Relaxed structures: CoAsS

Shear strain was applied to CoAsS between [010] and [001]. The strain is the decrease of the right angle between them, in hundredths of a radian. Only the atoms relaxed in the strained cells.

CoAsS (Pmn21), relaxed in optB88-vdW (VASP):
{"group": "Pmn2_1", "cell": {"a": 3.493, "b": 4.629, "c": 5.599}, "sites": [["As", "2a", 0, 0.0397, 0.3713], ["Co", "2a", 0, 0.2624, 0.9974], ["S", "2a", 0, 0.4505, 0.6252]]}

CoAsS (Pmn21), relaxed in OFR2 (VASP):
{"group": "Pmn2_1", "cell": {"a": 3.448, "b": 4.566, "c": 5.52}, "sites": [["As", "2a", 0, 0.0398, 0.3716], ["Co", "2a", 0, 0.2619, 0.9975], ["S", "2a", 0, 0.451, 0.6248]]}

CoAsS (Pmn21), relaxed in LDA (CP2K):
{"group": "Pmn2_1", "cell": {"a": 3.414, "b": 4.509, "c": 5.459}, "sites": [["As", "2a", 0, 0.0386, 0.3705], ["Co", "2a", 0, 0.2666, 0.9969], ["S", "2a", 0, 0.4541, 0.6265]]}

CoAsS (Pmn21), +1.2% shear strain between [010] and [001], relaxed in r2SCAN (our DFT code):
{"group": "Pm", "cell": {"a": 4.585, "b": 3.467, "c": 5.546, "beta": 90.69}, "sites": [["As", "1a", 0.9581, 0, 0.3737], ["As", "1b", 0.0412, 0.5, 0.8728], ["Co", "1a", 0.7389, 0, 0.997], ["Co", "1b", 0.2611, 0.5, 0.4977], ["S", "1a", 0.5516, 0, 0.6227], ["S", "1b", 0.4491, 0.5, 0.1238]]}

CoAsS (Pmn21), +1.2% shear strain between [010] and [001], relaxed in PBEsol (our DFT code):
{"group": "Pm", "cell": {"a": 4.529, "b": 3.44, "c": 5.492, "beta": 90.69}, "sites": [["As", "1a", 0.9609, 0, 0.3715], ["As", "1b", 0.0383, 0.5, 0.8704], ["Co", "1a", 0.7346, 0, 0.9968], ["Co", "1b", 0.2654, 0.5, 0.4973], ["S", "1a", 0.5472, 0, 0.6253], ["S", "1b", 0.4537, 0.5, 0.1266]]}

CoAsS (Pmn21), +1.2% shear strain between [010] and [001], relaxed in optB88-vdW (VASP):
{"group": "Pm", "cell": {"a": 4.629, "b": 3.493, "c": 5.599, "beta": 90.69}, "sites": [["As", "1a", 0.96, 0, 0.3718], ["As", "1b", 0.0393, 0.5, 0.8709], ["Co", "1a", 0.7376, 0, 0.9971], ["Co", "1b", 0.2624, 0.5, 0.4978], ["S", "1a", 0.5498, 0, 0.6246], ["S", "1b", 0.4509, 0.5, 0.1258]]}

CoAsS (Pmn21), +1.2% shear strain between [010] and [001], relaxed in OFR2 (VASP):
{"group": "Pm", "cell": {"a": 4.566, "b": 3.448, "c": 5.52, "beta": 90.69}, "sites": [["As", "1a", 0.9598, 0, 0.3721], ["As", "1b", 0.0394, 0.5, 0.8711], ["Co", "1a", 0.7381, 0, 0.9972], ["Co", "1b", 0.2619, 0.5, 0.4979], ["S", "1a", 0.5493, 0, 0.6242], ["S", "1b", 0.4514, 0.5, 0.1253]]}

CoAsS (Pmn21), +2.4% shear strain between [010] and [001], relaxed in r2SCAN (our DFT code):
{"group": "Pm", "cell": {"a": 4.586, "b": 3.467, "c": 5.547, "beta": 91.38}, "sites": [["As", "1a", 0.9577, 0, 0.3742], ["As", "1b", 0.0408, 0.5, 0.8724], ["Co", "1a", 0.7389, 0, 0.9967], ["Co", "1b", 0.2611, 0.5, 0.4981], ["S", "1a", 0.5519, 0, 0.6221], ["S", "1b", 0.4495, 0.5, 0.1243]]}

CoAsS (Pmn21), +2.4% shear strain between [010] and [001], relaxed in PBEsol (our DFT code):
{"group": "Pm", "cell": {"a": 4.529, "b": 3.44, "c": 5.492, "beta": 91.38}, "sites": [["As", "1a", 0.9605, 0, 0.3721], ["As", "1b", 0.0378, 0.5, 0.8699], ["Co", "1a", 0.7346, 0, 0.9965], ["Co", "1b", 0.2654, 0.5, 0.4976], ["S", "1a", 0.5475, 0, 0.6246], ["S", "1b", 0.4541, 0.5, 0.1272]]}

CoAsS (Pmn21), +2.4% shear strain between [010] and [001], relaxed in optB88-vdW (VASP):
{"group": "Pm", "cell": {"a": 4.629, "b": 3.493, "c": 5.599, "beta": 91.38}, "sites": [["As", "1a", 0.9596, 0, 0.3723], ["As", "1b", 0.039, 0.5, 0.8704], ["Co", "1a", 0.7376, 0, 0.9968], ["Co", "1b", 0.2624, 0.5, 0.4981], ["S", "1a", 0.5502, 0, 0.6239], ["S", "1b", 0.4513, 0.5, 0.1263]]}

CoAsS (Pmn21), +2.4% shear strain between [010] and [001], relaxed in OFR2 (VASP):
{"group": "Pm", "cell": {"a": 4.566, "b": 3.448, "c": 5.52, "beta": 91.38}, "sites": [["As", "1a", 0.9594, 0, 0.3726], ["As", "1b", 0.0391, 0.5, 0.8707], ["Co", "1a", 0.7382, 0, 0.9969], ["Co", "1b", 0.2618, 0.5, 0.4982], ["S", "1a", 0.5497, 0, 0.6235], ["S", "1b", 0.4518, 0.5, 0.1259]]}

CoAsS (Pmn21), +3.6% shear strain between [010] and [001], relaxed in r2SCAN (our DFT code):
{"group": "Pm", "cell": {"a": 4.586, "b": 3.467, "c": 5.547, "beta": 92.06}, "sites": [["As", "1a", 0.9574, 0, 0.3748], ["As", "1b", 0.0405, 0.5, 0.872], ["Co", "1a", 0.7389, 0, 0.9963], ["Co", "1b", 0.2611, 0.5, 0.4985], ["S", "1a", 0.5522, 0, 0.6215], ["S", "1b", 0.45, 0.5, 0.1248]]}

CoAsS (Pmn21), +3.6% shear strain between [010] and [001], relaxed in PBEsol (our DFT code):
{"group": "Pm", "cell": {"a": 4.53, "b": 3.44, "c": 5.493, "beta": 92.06}, "sites": [["As", "1a", 0.96, 0, 0.3727], ["As", "1b", 0.0374, 0.5, 0.8694], ["Co", "1a", 0.7347, 0, 0.9962], ["Co", "1b", 0.2654, 0.5, 0.4978], ["S", "1a", 0.5479, 0, 0.6239], ["S", "1b", 0.4546, 0.5, 0.1277]]}

CoAsS (Pmn21), +3.6% shear strain between [010] and [001], relaxed in optB88-vdW (VASP):
{"group": "Pm", "cell": {"a": 4.63, "b": 3.493, "c": 5.6, "beta": 92.06}, "sites": [["As", "1a", 0.9593, 0, 0.3728], ["As", "1b", 0.0386, 0.5, 0.8701], ["Co", "1a", 0.7376, 0, 0.9964], ["Co", "1b", 0.2623, 0.5, 0.4984], ["S", "1a", 0.5505, 0, 0.6233], ["S", "1b", 0.4517, 0.5, 0.1269]]}

CoAsS (Pmn21), +3.6% shear strain between [010] and [001], relaxed in OFR2 (VASP):
{"group": "Pm", "cell": {"a": 4.566, "b": 3.448, "c": 5.521, "beta": 92.06}, "sites": [["As", "1a", 0.9591, 0, 0.3732], ["As", "1b", 0.0387, 0.5, 0.8703], ["Co", "1a", 0.7382, 0, 0.9965], ["Co", "1b", 0.2618, 0.5, 0.4985], ["S", "1a", 0.55, 0, 0.6229], ["S", "1b", 0.4523, 0.5, 0.1264]]}

CoAsS (Pmn21), +3.6% shear strain between [010] and [001], relaxed in LDA (CP2K):
{"group": "Pm", "cell": {"a": 4.51, "b": 3.414, "c": 5.46, "beta": 92.06}, "sites": [["As", "1a", 0.9601, 0, 0.3723], ["As", "1b", 0.0373, 0.5, 0.869], ["Co", "1a", 0.7334, 0, 0.9962], ["Co", "1b", 0.2666, 0.5, 0.4977], ["S", "1a", 0.5472, 0, 0.6245], ["S", "1b", 0.4554, 0.5, 0.1282]]}
